Relaxed structures: BiFeO3

A uniaxial stress strained BiFeO3 along [11-20]. Positive strain is tensile. The atoms and the rest of the lattice relaxed, so that the only stress is the imposed one.

BiFeO3 (R3c), -1% uniaxial strain along [11-20], spin-polarized, not the ground state, relaxed in PBE (VASP):
{"group": "Cc", "cell": {"a": 9.7, "b": 5.514, "c": 5.635, "beta": 124.71}, "sites": [["Bi", "4a", 0.2461, 0.2505, 0.4881], ["Fe", "4a", 0.4663, 0.2494, 0.1474], ["O", "4a", 0.2114, 0.3172, 0.8646], ["O", "4a", 0.419, 0.0258, 0.3681], ["O", "4a", 0.4842, 0.4559, 0.8626]]}

BiFeO3 (R3c), -0.5% uniaxial strain along [11-20], spin-polarized, not the ground state, relaxed in PBE (VASP):
{"group": "Cc", "cell": {"a": 9.672, "b": 5.542, "c": 5.637, "beta": 124.79}, "sites": [["Bi", "4a", 0.254, 0.2502, 0.5118], ["Fe", "4a", 0.0339, 0.2498, 0.8522], ["O", "4a", 0.0148, 0.456, 0.1362], ["O", "4a", 0.0818, 0.025, 0.6336], ["O", "4a", 0.2885, 0.3178, 0.1354]]}

BiFeO3 (R3c), +0.5% uniaxial strain along [11-20], spin-polarized, not the ground state, relaxed in PBE (VASP):
{"group": "Cc", "cell": {"a": 9.622, "b": 5.598, "c": 5.63, "beta": 124.84}, "sites": [["Bi", "4a", 0.254, 0.2498, 0.5119], ["Fe", "4a", 0.0341, 0.2503, 0.8517], ["O", "4a", 0.0136, 0.4562, 0.1341], ["O", "4a", 0.083, 0.0236, 0.6366], ["O", "4a", 0.2885, 0.3185, 0.1349]]}

BiFeO3 (R3c), +1% uniaxial strain along [11-20], spin-polarized, not the ground state, relaxed in PBE (VASP):
{"group": "Cc", "cell": {"a": 9.598, "b": 5.626, "c": 5.626, "beta": 124.85}, "sites": [["Bi", "4a", 0.2539, 0.2495, 0.5118], ["Fe", "4a", 0.0341, 0.2505, 0.8514], ["O", "4a", 0.0129, 0.4562, 0.1332], ["O", "4a", 0.0836, 0.0231, 0.6382], ["O", "4a", 0.2885, 0.3188, 0.1346]]}

BiFeO3 (R3c), +1% uniaxial strain along [11-20], other dimensions held, spin-polarized, not the ground state, relaxed in PBE (VASP):
{"group": "Cc", "cell": {"a": 9.648, "b": 5.626, "c": 5.633, "beta": 124.82}, "sites": [["Bi", "4a", 0.2533, 0.2498, 0.5101], ["Fe", "4a", 0.0339, 0.2503, 0.851], ["O", "4a", 0.0137, 0.4557, 0.1349], ["O", "4a", 0.0836, 0.0234, 0.6377], ["O", "4a", 0.2886, 0.3188, 0.1354]]}
